Relaxed structures: HfO2

In HfO2, one Hf atom in 8 was replaced by Mn, Ru or Te. All runs used one cell of 24 atoms, in which the atoms and the lattice relaxed.

Mn substituting for Hf in HfO2 (Pnma), 1 in 8, spin-polarized, relaxed in HSE06:
24
Lattice="-5.6462 3.2839 0.0946 5.6462 3.2839 -0.0946 0.1103 -3.2839 -6.3979" pbc="T T T"
O 0.839 -0.821 -5.9
O 0.839 2.463 -5.9
Hf -1.294 -0.829 -5.684
Hf -1.294 2.471 -5.684
O 2.839 0.821 -5.303
O -2.948 0.821 -5.208
O -0.091 0.821 -4.338
O -0.219 4.105 -4.282
Hf 1.597 -0.871 -3.936
Hf 1.597 2.513 -3.936
O -1.918 -0.662 -3.504
O -1.918 2.304 -3.504
O 2.183 0.821 -2.838
Mn -0.911 0.821 -2.721
O 1.784 4.105 -2.691
Hf -1.393 4.105 -2.54
O 0.225 -0.584 -2.255
O 0.225 2.226 -2.255
O 2.805 2.388 -0.919
O -2.841 2.538 -0.825
Hf 1.356 0.821 -0.747
Hf 1.529 4.105 -0.659
O -0.913 0.821 -0.564
O -0.753 4.105 -0.581

Mn substituting for Hf in HfO2 (Pnma), 1 in 8, spin-polarized, relaxed in PBEsol:
24
Lattice="-5.6147 3.2623 0.074 5.6147 3.2623 -0.074 0.0865 -3.2623 -6.393" pbc="T T T"
O 0.821 -0.821 -5.904
O 0.821 2.452 -5.904
Hf -1.306 -0.816 -5.666
Hf -1.306 2.447 -5.666
O 2.795 0.816 -5.29
O -2.937 0.816 -5.226
O -0.096 0.816 -4.33
O -0.224 4.078 -4.274
Hf 1.561 -0.863 -3.942
Hf 1.561 2.494 -3.942
O 3.689 2.601 -3.587
O -1.926 2.292 -3.513
O 2.136 0.816 -2.826
Mn -0.932 0.816 -2.694
O 1.779 4.078 -2.689
Hf -1.412 4.078 -2.504
O 0.201 -0.609 -2.244
O 0.201 2.24 -2.244
O 2.813 2.358 -0.932
O -2.801 2.536 -0.858
Hf 1.34 0.816 -0.757
Hf 1.521 4.078 -0.672
O -0.911 0.816 -0.568
O -0.734 4.078 -0.56

Mn substituting for Hf in HfO2 (Pnma), 1 in 8, spin-polarized, relaxed in r2SCAN:
24
Lattice="-5.6436 3.2821 0.0874 5.6436 3.2821 -0.0874 0.102 -3.2821 -6.4059" pbc="T T T"
O 0.834 -0.823 -5.91
O 0.834 2.464 -5.91
Hf -1.3 -0.825 -5.687
Hf -1.3 2.466 -5.687
O 2.827 0.821 -5.312
O -2.946 0.821 -5.226
O -0.093 0.821 -4.342
O -0.219 4.103 -4.28
Hf 1.585 -0.87 -3.942
Hf 1.585 2.511 -3.942
O 3.717 2.614 -3.603
O -1.927 2.309 -3.515
O 2.167 0.821 -2.839
Mn -0.925 0.821 -2.713
O 1.794 4.103 -2.696
Hf -1.405 4.103 -2.529
O 0.218 -0.6 -2.251
O 0.218 2.241 -2.251
O 2.815 2.381 -0.929
Hf 1.354 0.821 -0.751
O -2.829 2.542 -0.842
Hf 1.526 4.103 -0.667
O -0.912 0.821 -0.562
O -0.749 4.103 -0.574

Mn substituting for Hf in HfO2 (Pnma), 1 in 8, spin-polarized, relaxed in r2SCAN+rVV10:
24
Lattice="-5.6187 3.2689 0.0733 5.6187 3.2689 -0.0733 0.0857 -3.2689 -6.3932" pbc="T T T"
O 0.822 -0.822 -5.902
O 0.822 2.457 -5.902
Hf -1.308 -0.819 -5.673
Hf -1.308 2.453 -5.673
O 2.796 0.817 -5.294
O -2.94 0.817 -5.227
O -0.099 0.817 -4.33
O -0.221 4.086 -4.268
Hf 1.561 -0.866 -3.936
Hf 1.561 2.501 -3.936
O 3.689 2.602 -3.589
O -1.929 2.301 -3.516
O 2.137 0.817 -2.828
Mn -0.94 0.817 -2.703
O 1.79 4.086 -2.686
Hf -1.414 4.086 -2.505
O 0.2 -0.608 -2.24
O 0.2 2.243 -2.24
O 2.817 2.362 -0.936
O -2.802 2.541 -0.863
Hf 1.343 0.817 -0.754
Hf 1.52 4.086 -0.669
O -0.913 0.817 -0.561
O -0.736 4.086 -0.561

Ru substituting for Hf in HfO2 (Pnma), 1 in 8, spin-polarized, relaxed in HSE06:
24
Lattice="-5.6426 3.3088 0.1131 5.6426 3.3088 -0.1131 0.1326 -3.3088 -6.3984" pbc="T T T"
O 0.856 -0.834 -5.905
O 0.856 2.489 -5.905
Hf -1.287 -0.833 -5.677
Hf -1.287 2.487 -5.677
O 2.853 0.827 -5.358
O -2.906 0.827 -5.209
O -0.092 0.827 -4.334
O -0.184 4.136 -4.29
Hf 1.599 -0.889 -3.933
Hf 1.599 2.543 -3.933
O 3.731 2.582 -3.642
O -1.911 2.381 -3.528
O 2.148 0.827 -2.842
O 1.899 4.136 -2.724
Ru -0.933 0.827 -2.645
Hf -1.376 4.136 -2.524
O 0.252 -0.735 -2.222
O 0.252 2.39 -2.222
O 2.811 2.404 -0.937
O -2.832 2.559 -0.824
Hf 1.386 0.827 -0.745
Hf 1.486 4.136 -0.694
O -0.908 0.827 -0.584
O -0.78 4.136 -0.539

Ru substituting for Hf in HfO2 (Pnma), 1 in 8, spin-polarized, relaxed in PBEsol:
24
Lattice="-5.6144 3.2835 0.1023 5.6144 3.2835 -0.1023 0.1196 -3.2835 -6.401" pbc="T T T"
O 0.845 -0.833 -5.92
O 0.845 2.475 -5.92
Hf -1.291 -0.821 -5.664
Hf -1.291 2.463 -5.664
O 2.813 0.821 -5.353
O -2.896 0.821 -5.221
O -0.085 0.821 -4.334
O -0.182 4.104 -4.287
Hf 1.575 -0.881 -3.952
Hf 1.575 2.523 -3.952
O 3.708 2.559 -3.637
O -1.906 2.366 -3.535
O 2.112 0.821 -2.84
O -3.703 0.821 -2.628
Ru -0.946 0.821 -2.622
Hf -1.39 4.104 -2.487
O 0.241 -0.767 -2.213
O 0.241 2.408 -2.213
O 2.815 2.372 -0.949
Hf 1.363 0.821 -0.767
O -2.799 2.553 -0.847
Hf 1.472 4.104 -0.716
O -0.911 0.821 -0.577
O -0.768 4.104 -0.514

Ru substituting for Hf in HfO2 (Pnma), 1 in 8, spin-polarized, relaxed in r2SCAN:
24
Lattice="-5.6392 3.3073 0.1047 5.6392 3.3073 -0.1047 0.1227 -3.3073 -6.4111" pbc="T T T"
O 0.851 -0.835 -5.92
O 0.851 2.489 -5.92
Hf -1.295 -0.83 -5.685
Hf -1.295 2.484 -5.685
O 2.837 0.827 -5.373
O -2.909 0.827 -5.23
O -0.091 0.827 -4.341
O -0.182 4.134 -4.289
Hf 1.586 -0.889 -3.944
Hf 1.586 2.543 -3.944
O 3.72 2.572 -3.652
O -1.919 2.389 -3.547
O 2.129 0.827 -2.845
O -3.729 0.827 -2.625
Ru -0.948 0.827 -2.638
Hf -1.389 4.134 -2.513
O 0.244 -0.758 -2.218
O 0.244 2.412 -2.218
O 2.821 2.397 -0.948
Hf 1.381 0.827 -0.751
O -2.818 2.564 -0.843
Hf 1.48 4.134 -0.704
O -0.903 0.827 -0.571
O -0.778 4.134 -0.528

Ru substituting for Hf in HfO2 (Pnma), 1 in 8, spin-polarized, relaxed in r2SCAN+rVV10:
24
Lattice="-5.6174 3.2932 0.0917 5.6174 3.2932 -0.0917 0.1077 -3.2932 -6.3984" pbc="T T T"
O 0.839 -0.833 -5.914
O 0.839 2.48 -5.914
Hf -1.301 -0.826 -5.671
Hf -1.301 2.472 -5.671
O 2.804 0.823 -5.354
O -2.909 0.823 -5.226
O -0.097 0.823 -4.333
O -0.186 4.117 -4.278
Hf 1.567 -0.885 -3.94
Hf 1.567 2.532 -3.94
O 3.697 2.559 -3.637
O -1.921 2.381 -3.546
O 2.101 0.823 -2.835
O -3.712 0.823 -2.63
Ru -0.96 0.823 -2.63
Hf -1.401 4.117 -2.488
O 0.231 -0.763 -2.207
O 0.231 2.41 -2.207
O 2.825 2.377 -0.955
O -2.792 2.563 -0.863
Hf 1.369 0.823 -0.755
Hf 1.472 4.117 -0.707
O -0.904 0.823 -0.566
O -0.767 4.117 -0.515

Te substituting for Hf in HfO2 (Pnma), 1 in 8, relaxed in HSE06:
24
Lattice="-5.6144 3.3573 -0.0985 5.6144 3.3573 0.0985 -0.1154 -3.3573 -6.5096" pbc="T T T"
O 0.69 -0.812 -5.984
O 0.69 2.49 -5.984
Hf -1.479 -0.841 -5.868
Hf -1.479 2.52 -5.868
O 2.63 0.839 -5.465
O -3.102 0.839 -5.425
O -0.222 0.839 -4.351
O -0.192 4.197 -4.251
Hf 1.368 -0.896 -3.934
Hf 1.368 2.575 -3.934
O -2.116 2.544 -3.842
O 3.499 2.492 -3.744
Te -1.262 0.839 -2.679
O 1.944 0.839 -2.745
O 1.733 4.197 -2.657
Hf -1.517 4.197 -2.579
O -0.008 -0.71 -2.296
O -0.008 2.389 -2.296
O -2.702 2.653 -1.032
O 2.912 2.383 -0.934
Hf 1.424 0.839 -0.61
O -0.708 4.197 -0.55
Hf 1.486 4.197 -0.605
O -0.717 0.839 -0.383

Te substituting for Hf in HfO2 (Pnma), 1 in 8, relaxed in PBEsol:
24
Lattice="-5.586 3.3289 -0.066 5.586 3.3289 0.066 -0.0773 -3.3289 -6.5016" pbc="T T T"
O 0.719 -0.81 -5.991
O 0.719 2.474 -5.991
Hf -1.439 -0.834 -5.83
Hf -1.439 2.498 -5.83
O 2.627 0.832 -5.46
O -3.041 0.832 -5.419
O -0.189 0.832 -4.344
O -0.182 4.161 -4.261
Hf 1.38 -0.875 -3.956
Hf 1.38 2.539 -3.956
O -2.075 2.521 -3.806
O 3.511 2.472 -3.74
O 1.952 0.832 -2.76
O 1.805 4.161 -2.7
Te -1.294 0.832 -2.645
Hf -1.485 4.161 -2.539
O 0.051 -0.757 -2.261
O 0.051 2.421 -2.261
O 2.9 2.384 -0.962
O -2.686 2.609 -1.028
Hf 1.4 0.832 -0.655
Hf 1.45 4.161 -0.65
O -0.726 4.161 -0.523
O -0.733 0.832 -0.384

Te substituting for Hf in HfO2 (Pnma), 1 in 8, relaxed in r2SCAN:
24
Lattice="-5.6199 3.3561 -0.0878 5.6199 3.3561 0.0878 -0.1031 -3.3561 -6.5126" pbc="T T T"
O 0.7 -0.813 -5.992
O 0.7 2.491 -5.992
Hf -1.469 -0.841 -5.863
Hf -1.469 2.519 -5.863
O 2.634 0.839 -5.47
O -3.096 0.839 -5.424
O -0.213 0.839 -4.356
O -0.192 4.195 -4.255
Hf 1.378 -0.893 -3.945
Hf 1.378 2.571 -3.945
O -2.108 2.544 -3.835
O 3.512 2.49 -3.748
O 1.953 0.839 -2.756
Te -1.268 0.839 -2.674
O 1.755 4.195 -2.671
Hf -1.513 4.195 -2.569
O 0.015 -0.724 -2.286
O 0.015 2.402 -2.286
O -2.704 2.651 -1.029
O 2.916 2.384 -0.941
Hf 1.42 0.839 -0.625
Hf 1.476 4.195 -0.618
O -0.715 4.195 -0.543
O -0.724 0.839 -0.378

Te substituting for Hf in HfO2 (Pnma), 1 in 8, relaxed in r2SCAN+rVV10:
24
Lattice="-5.6017 3.3401 -0.0777 5.6017 3.3401 0.0777 -0.0912 -3.3401 -6.4951" pbc="T T T"
O 0.708 -0.811 -5.981
O 0.708 2.481 -5.981
Hf -1.452 -0.836 -5.835
Hf -1.452 2.506 -5.835
O -3.07 0.835 -5.409
O 2.626 0.835 -5.446
O -0.208 0.835 -4.345
O -0.193 4.175 -4.253
Hf 1.383 -0.883 -3.945
Hf 1.383 2.553 -3.945
O -2.09 2.528 -3.812
O 3.512 2.482 -3.734
O 1.956 0.835 -2.757
Te -1.268 0.835 -2.656
O 1.76 4.175 -2.68
Hf -1.501 4.175 -2.552
O 0.034 -0.72 -2.268
O 0.034 2.39 -2.268
O -2.697 2.63 -1.026
O 2.905 2.38 -0.948
Hf 1.406 0.835 -0.642
Hf 1.471 4.175 -0.63
O -0.715 4.175 -0.54
O -0.732 0.835 -0.377
